Relaxed structures: Ba4P2S

In Ba4P2S, every P atom was replaced by N or As. Each began in the structure of Ba4P2S, and the atoms and the lattice relaxed within its symmetry.

Ba4P2S (Fd-3m), relaxed in PBEsol (VASP):
{"group": "Fd-3m", "origin": 2, "cell": {"a": 13.145}, "sites": [["Ba", "32e", 0.0104, 0.0104, 0.2396], ["P", "16c", 0, 0, 0], ["S", "8b", 0.125, 0.125, 0.625]]}

Ba4P2S (Fd-3m), relaxed in r2SCAN-L (VASP):
{"group": "Fd-3m", "origin": 2, "cell": {"a": 13.275}, "sites": [["Ba", "32e", 0.0106, 0.0106, 0.2394], ["P", "16c", 0, 0, 0], ["S", "8b", 0.125, 0.125, 0.625]]}

Ba4P2S (Fd-3m), relaxed in PBE0 (VASP):
{"group": "Fd-3m", "origin": 2, "cell": {"a": 13.3}, "sites": [["Ba", "32e", 0.0108, 0.0108, 0.2392], ["P", "16c", 0, 0, 0], ["S", "8b", 0.125, 0.125, 0.625]]}

Ba4P2S (Fd-3m), relaxed in HSE06 (VASP):
{"group": "Fd-3m", "origin": 2, "cell": {"a": 13.304}, "sites": [["Ba", "32e", 0.0108, 0.0108, 0.2392], ["P", "16c", 0, 0, 0], ["S", "8b", 0.125, 0.125, 0.625]]}

Ba4P2S (Fd-3m), relaxed in PBEsol+D3(BJ) (SIESTA):
{"group": "Fd-3m", "origin": 2, "cell": {"a": 12.996}, "sites": [["Ba", "32e", 0.0097, 0.0097, 0.2403], ["P", "16c", 0, 0, 0], ["S", "8b", 0.125, 0.125, 0.625]]}

Ba4N2S (Fd-3m), unstable to distortion according to a learned potential, relaxed in PBEsol (VASP):
{"group": "Fd-3m", "origin": 2, "cell": {"a": 11.894}, "sites": [["Ba", "32e", 0.0186, 0.0186, 0.2314], ["N", "16c", 0, 0, 0], ["S", "8b", 0.125, 0.125, 0.625]]}

Ba4N2S (Fd-3m), unstable to distortion according to a learned potential, relaxed in r2SCAN-L (VASP):
{"group": "Fd-3m", "origin": 2, "cell": {"a": 12.033}, "sites": [["Ba", "32e", 0.0183, 0.0183, 0.2317], ["N", "16c", 0, 0, 0], ["S", "8b", 0.125, 0.125, 0.625]]}

Ba4N2S (Fd-3m), unstable to distortion according to a learned potential, relaxed in HSE06 (VASP):
{"group": "Fd-3m", "origin": 2, "cell": {"a": 12.026}, "sites": [["Ba", "32e", 0.0187, 0.0187, 0.2313], ["N", "16c", 0, 0, 0], ["S", "8b", 0.125, 0.125, 0.625]]}

Ba4N2S (Fd-3m), unstable to distortion according to a learned potential, relaxed in PBEsol+D3(BJ) (SIESTA):
{"group": "Fd-3m", "origin": 2, "cell": {"a": 11.801}, "sites": [["Ba", "32e", 0.0181, 0.0181, 0.2319], ["N", "16c", 0, 0, 0], ["S", "8b", 0.125, 0.125, 0.625]]}

Ba4As2S (Fd-3m), relaxed in PBEsol (VASP):
{"group": "Fd-3m", "origin": 2, "cell": {"a": 13.342}, "sites": [["As", "16c", 0, 0, 0], ["Ba", "32e", 0.0089, 0.0089, 0.2411], ["S", "8b", 0.125, 0.125, 0.625]]}

Ba4As2S (Fd-3m), relaxed in r2SCAN-L (VASP):
{"group": "Fd-3m", "origin": 2, "cell": {"a": 13.478}, "sites": [["As", "16c", 0, 0, 0], ["Ba", "32e", 0.0092, 0.0092, 0.2408], ["S", "8b", 0.125, 0.125, 0.625]]}

Ba4As2S (Fd-3m), relaxed in PBE0 (VASP):
{"group": "Fd-3m", "origin": 2, "cell": {"a": 13.502}, "sites": [["As", "16c", 0, 0, 0], ["Ba", "32e", 0.0095, 0.0095, 0.2405], ["S", "8b", 0.125, 0.125, 0.625]]}

Ba4As2S (Fd-3m), relaxed in PBEsol+D3(BJ) (SIESTA):
{"group": "Fd-3m", "origin": 2, "cell": {"a": 13.18}, "sites": [["As", "16c", 0, 0, 0], ["Ba", "32e", 0.0082, 0.0082, 0.2418], ["S", "8b", 0.125, 0.125, 0.625]]}

Ba4As2S (Fd-3m), held on the lattice of Ba4P2S, relaxed in r2SCAN (VASP):
{"group": "Fd-3m", "origin": 2, "cell": {"a": 13.339}, "sites": [["As", "16c", 0, 0, 0], ["Ba", "32e", 0.0088, 0.0088, 0.2412], ["S", "8b", 0.125, 0.125, 0.625]]}

Ba4As2S (Fd-3m), held on the lattice of Ba4P2S, relaxed in PBEsol (VASP):
{"group": "Fd-3m", "origin": 2, "cell": {"a": 13.145}, "sites": [["As", "16c", 0, 0, 0], ["Ba", "32e", 0.0083, 0.0083, 0.2417], ["S", "8b", 0.125, 0.125, 0.625]]}

Ba4As2S (Fd-3m), held on the lattice of Ba4P2S, relaxed in r2SCAN-L (VASP):
{"group": "Fd-3m", "origin": 2, "cell": {"a": 13.277}, "sites": [["As", "16c", 0, 0, 0], ["Ba", "32e", 0.0087, 0.0087, 0.2413], ["S", "8b", 0.125, 0.125, 0.625]]}

Ba4As2S (Fd-3m), held on the lattice of Ba4P2S, relaxed in HSE06 (VASP):
{"group": "Fd-3m", "origin": 2, "cell": {"a": 13.304}, "sites": [["As", "16c", 0, 0, 0], ["Ba", "32e", 0.0089, 0.0089, 0.2411], ["S", "8b", 0.125, 0.125, 0.625]]}

Ba4As2S (Fd-3m), held on the lattice of Ba4P2S, relaxed in PBEsol+D3(BJ) (SIESTA):
{"group": "Fd-3m", "origin": 2, "cell": {"a": 12.996}, "sites": [["As", "16c", 0, 0, 0], ["Ba", "32e", 0.0077, 0.0077, 0.2423], ["S", "8b", 0.125, 0.125, 0.625]]}
